Relaxed structures: Cu2ZnGeS4

In Cu2ZnGeS4, one Cu atom in 8 was replaced by Se or Te. All runs used one cell of 32 atoms, in which the atoms and the lattice relaxed.

Se substituting for Cu in Cu2ZnGeS4 (I-42m), 1 in 8, spin-polarized, relaxed in r2SCAN:
32
Lattice="5.2729 -5.3713 0.0458 5.2321 5.3303 0.0733 5.3756 0.0083 10.885" pbc="T T T"
Zn 5.154 -0.123 0.096
S 6.455 -3.971 1.215
S 3.746 -1.499 1.328
S 9.11 -1.383 1.367
S 6.54 1.269 1.416
Cu 5.18 -2.701 2.642
Cu 5.109 2.635 2.71
Cu 7.87 -0.042 2.759
Se 3.107 1.074 3.034
S 6.539 4.041 4.048
S 6.562 -1.404 4.084
S 9.241 1.223 4.11
S 4.504 1.591 4.683
Zn 7.895 2.645 5.434
Ge 10.539 -0.07 5.462
Zn 7.858 -2.617 5.611
Ge 5.533 -0.16 5.646
S 9.315 -1.294 6.93
S 11.823 1.179 6.863
S 9.289 3.943 6.885
S 6.723 1.232 6.975
Cu 10.618 -2.711 8.191
Cu 13.196 -0.09 8.18
Cu 10.585 2.58 8.193
Cu 8.041 -0.03 8.328
S 9.23 -4.064 9.416
S 6.726 -1.502 9.467
S 11.93 -1.406 9.537
S 9.271 1.358 9.604
Zn 5.348 -0.056 10.7
Ge 13.197 -2.694 10.885
Ge 13.227 2.526 10.917

Se substituting for Cu in Cu2ZnGeS4 (I-42m), 1 in 8, spin-polarized, relaxed in PBEsol:
32
Lattice="5.2481 -5.3343 0.0404 5.2057 5.2919 0.0773 5.3494 0.0172 10.7532" pbc="T T T"
Zn 5.129 -0.13 0.108
S 6.402 -3.955 1.235
S 3.699 -1.446 1.36
S 9.081 -1.375 1.386
S 6.503 1.24 1.426
Cu 5.143 -2.657 2.604
Cu 7.833 -0.049 2.737
Cu 5.13 2.62 2.666
Se 3.054 1.077 2.977
S 6.535 -1.425 3.995
S 9.177 1.23 4.038
S 6.533 4.037 3.957
S 4.508 1.622 4.614
Ge 10.479 -0.067 5.392
Zn 7.848 2.64 5.364
Zn 7.819 -2.618 5.522
Ge 5.514 -0.158 5.562
S 11.766 1.176 6.805
S 9.227 3.916 6.816
S 9.256 -1.301 6.86
S 6.701 1.242 6.906
Cu 10.57 -2.689 8.085
Cu 13.13 -0.089 8.086
Cu 10.531 2.576 8.089
Cu 8.007 -0.022 8.226
S 9.2 -4.042 9.282
S 6.69 -1.478 9.333
S 11.858 -1.389 9.414
S 9.243 1.344 9.479
Zn 10.526 5.23 10.651
Ge 13.14 -2.675 10.764
Ge 13.17 2.512 10.796

Te substituting for Cu in Cu2ZnGeS4 (I-42m), 1 in 8, relaxed in r2SCAN:
32
Lattice="5.3573 -5.2544 0.0936 5.3959 5.2925 -0.0506 5.4231 -0.1316 10.8752" pbc="T T T"
Ge 8.104 2.631 0.04
Zn 5.39 0.02 0.058
S 6.372 -3.305 0.808
S 3.997 -1.377 1.443
S 9.417 -1.367 1.447
S 6.814 1.338 1.418
Te 1.657 0.326 2.426
Cu 8.077 -0.04 2.779
Cu 5.359 2.474 2.789
Cu 5.378 -2.765 2.872
S 6.78 -1.376 4.142
S 4.212 1.053 4.175
S 9.439 1.189 4.179
S 6.637 3.7 4.308
Zn 8.168 -2.772 5.464
Ge 5.543 -0.068 5.542
Ge 10.748 -0.103 5.576
Zn 8.18 2.537 5.648
S 12.085 1.254 6.784
S 9.461 -1.377 6.921
S 9.616 3.952 6.85
S 6.793 1.165 6.981
Cu 13.497 0.039 8.05
Cu 10.852 2.566 8.199
Cu 10.775 -2.687 8.271
Cu 8.141 -0.115 8.286
S 12.222 -1.276 9.387
S 9.373 -4.024 9.526
S 9.478 1.276 9.509
S 6.868 -1.5 9.583
Ge 13.582 -2.49 10.744
Zn 10.764 5.072 10.766

Te substituting for Cu in Cu2ZnGeS4 (I-42m), 1 in 8, relaxed in PBEsol:
32
Lattice="5.3157 -5.238 0.1098 5.3471 5.2695 -0.0364 5.4087 -0.1383 10.7622" pbc="T T T"
Zn 5.329 0.016 0.086
Ge 8.021 2.61 0.07
S 6.247 -3.267 0.83
S 3.945 -1.352 1.496
S 9.384 -1.361 1.502
S 6.744 1.304 1.452
Te 1.674 0.308 2.392
Cu 8.032 -0.038 2.762
Cu 5.303 2.463 2.783
Cu 5.351 -2.709 2.864
S 6.763 -1.38 4.09
S 4.144 1.016 4.088
S 9.39 1.19 4.111
S 6.623 3.646 4.236
Zn 8.125 -2.765 5.415
Ge 5.514 -0.064 5.488
Ge 10.695 -0.111 5.518
Zn 8.15 2.509 5.598
S 12.014 1.255 6.751
S 9.544 3.918 6.818
S 9.407 -1.397 6.871
S 6.775 1.165 6.938
Cu 13.396 0.027 7.996
Cu 10.766 2.539 8.141
Cu 10.714 -2.683 8.202
Cu 8.103 -0.128 8.206
S 12.126 -1.277 9.307
S 9.335 -4.026 9.418
S 9.422 1.241 9.423
S 6.83 -1.503 9.464
Ge 13.495 -2.485 10.686
Zn 10.699 5.045 10.657
